Relaxed structures: IrSn4

Films of IrSn4 with (110) faces were cut to different thicknesses. Each has the bulk's composition, and bare surfaces. The in-plane lattice was held at the bulk's, and all atoms relaxed.

The (110) surface of IrSn4 (Ccce), 8.4 Å film, relaxed in PBE (Quantum ESPRESSO):
15
Lattice="6.3696 0 0 0 6.6685 0 0 0 20.8669" pbc="T T F"
Sn 4.614 6.356 6.663
Sn 1.141 6.373 7.566
Ir 3.062 1.522 7.908
Sn 1.068 3.307 7.875
Sn 4.325 3.869 8.494
Sn 5.166 0.845 9.45
Sn 2.005 1.305 10.403
Ir 6.262 3.1 10.433
Sn 2.005 4.896 10.464
Sn 5.166 5.356 11.417
Sn 4.325 2.332 12.373
Sn 1.068 2.894 12.992
Ir 3.062 4.679 12.959
Sn 1.141 6.496 13.301
Sn 4.614 6.513 14.204
